Relaxed structures: CoTe2

In CoTe2, one Co atom in 8 was replaced by Cu or Zn. All runs used one cell of 24 atoms, in which the atoms and the lattice relaxed.

CoTe2 (Pnnm), spin-polarized, relaxed in PBE (VASP):
{"group": "Pnnm", "cell": {"a": 5.344, "b": 6.297, "c": 3.92}, "sites": [["Co", "2a", 0, 0, 0], ["Te", "4g", 0.2285, 0.6384, 0]]}

Cu substituting for Co in CoTe2 (Pnnm), 1 in 8, spin-polarized, relaxed in PBE (VASP):
{"group": "C2/m", "cell": {"a": 10.718, "b": 15.764, "c": 8.307, "beta": 130.17}, "sites": [["Co", "2b", 0, 0.5, 0], ["Co", "4g", 0, 0.2517, 0], ["Co", "4h", 0, 0.1278, 0.5], ["Co", "4h", 0, 0.3743, 0.5], ["Cu", "2a", 0, 0, 0], ["Te", "4i", 0.1962, 0.5, 0.6281], ["Te", "4i", 0.2039, 0, 0.6367], ["Te", "8j", 0.0678, 0.1307, 0.8564], ["Te", "8j", 0.0679, 0.3753, 0.8634], ["Te", "8j", 0.2056, 0.2502, 0.6379]]}

Zn substituting for Co in CoTe2 (Pnnm), 1 in 8, spin-polarized, relaxed in PBE (VASP):
{"group": "C2/m", "cell": {"a": 10.767, "b": 15.828, "c": 8.338, "beta": 130.09}, "sites": [["Co", "2b", 0, 0.5, 0], ["Co", "4g", 0, 0.2524, 0], ["Co", "4h", 0, 0.1286, 0.5], ["Co", "4h", 0, 0.3735, 0.5], ["Te", "4i", 0.1913, 0.5, 0.6192], ["Te", "4i", 0.2024, 0, 0.6368], ["Te", "8j", 0.0678, 0.3757, 0.8639], ["Te", "8j", 0.0693, 0.1342, 0.8549], ["Te", "8j", 0.2057, 0.2505, 0.6374], ["Zn", "2a", 0, 0, 0]]}
